Relaxed structures: WMoO6

In a sheet of WMoO6, every Mo atom was replaced by S, Cr or Re. Each began in the structure of WMoO6, and the atoms and the in-plane lattice relaxed within its symmetry.

A sheet of WSO6, unstable to distortion according to a learned potential, relaxed in PBEsol (VASP):
8
Lattice="3.5471 0 0 0 3.55 0 0 0 19.0159" pbc="T T F"
O 0 0 5.991
W 0 0 7.695
O 1.774 0 8.288
O 0 1.775 8.254
O 0 0 10.806
O 1.774 1.775 10.833
S 1.774 0 11.438
O 1.774 0 12.857

A sheet of WCrO6, unstable to distortion according to a learned potential, relaxed in PBEsol (VASP):
8
Lattice="3.6211 0 0 0 3.6487 0 0 0 19.2882" pbc="T T F"
O 0 0 6.44
W 0 0 8.142
O 0 1.824 8.536
O 1.811 0 8.723
O 0 0 10.711
O 1.811 1.824 10.865
Cr 1.811 0 11.141
O 1.811 0 12.698

A sheet of WCrO6, held on the lattice of WMoO6, relaxed in PBEsol (VASP) (doubtful):
8
Lattice="3.7349 0 0 0 3.7584 0 0 0 19.3549" pbc="T T F"
O 0 0 6.586
W 0 0 8.287
O 0 1.879 8.57
O 1.867 0 8.792
O 0 0 10.681
O 1.867 1.879 10.85
Cr 1.867 0 11.084
O 1.867 0 12.641
